Relaxed structures: SiO2

The amount of N in SiO2 was varied, by putting it in place of one O atom (site 3 of 3) in cells of 36 and 12 atoms. In each cell the atoms and the lattice relaxed.

N substituting for O (site 3 of 3) in SiO2 (C2/c), 4.17% N, spin-polarized, relaxed in PBEsol (VASP):
{"group": "P-1", "cell": {"a": 8.755, "b": 8.763, "c": 9.018, "alpha": 70.81, "beta": 80.61, "gamma": 60.19}, "sites": [["N", "1g", 0, 0.5, 0.5], ["O", "1a", 0, 0, 0], ["O", "2i", 0.0424, 0.2289, 0.7494], ["O", "2i", 0.124, 0.8977, 0.741], ["O", "2i", 0.1259, 0.4723, 0.7747], ["O", "2i", 0.2043, 0.4368, 0.239], ["O", "2i", 0.2093, 0.8589, 0.2435], ["O", "2i", 0.3047, 0.1136, 0.1949], ["O", "2i", 0.3149, 0.8991, 0.4825], ["O", "2i", 0.368, 0.5835, 0.6944], ["O", "2i", 0.3696, 0.3655, 0.9786], ["O", "2i", 0.4564, 0.2393, 0.7295], ["O", "2i", 0.4589, 0.8067, 0.7537], ["Si", "2i", 0.01, 0.5554, 0.3033], ["Si", "2i", 0.0112, 0.9338, 0.1884], ["Si", "2i", 0.318, 0.7953, 0.6681], ["Si", "2i", 0.3299, 0.4147, 0.7948], ["Si", "2i", 0.3432, 0.9077, 0.2987], ["Si", "2i", 0.3533, 0.2777, 0.165]]}

N substituting for O (site 3 of 3) in SiO2 (C2/c), 12.5% N, spin-polarized, relaxed in PBEsol (VASP):
12
Lattice="0.0141 -5.1045 -0.0188 -4.3417 -2.54 -0.1863 -1.4128 2.5239 -8.572" pbc="T T T"
Si -3.939 -1.143 -7.113
O -4.449 -4.729 -6.896
O -5.116 -2.181 -6.711
O -2.634 -1.436 -6.198
Si -1.061 -1.13 -5.929
N -0.699 -1.29 -4.295
Si -4.679 -3.99 -2.848
O -3.107 -3.684 -2.579
O -0.624 -2.939 -2.066
O -1.291 -0.391 -1.881
Si -1.802 -3.978 -1.665
O -2.164 -3.822 -0.103
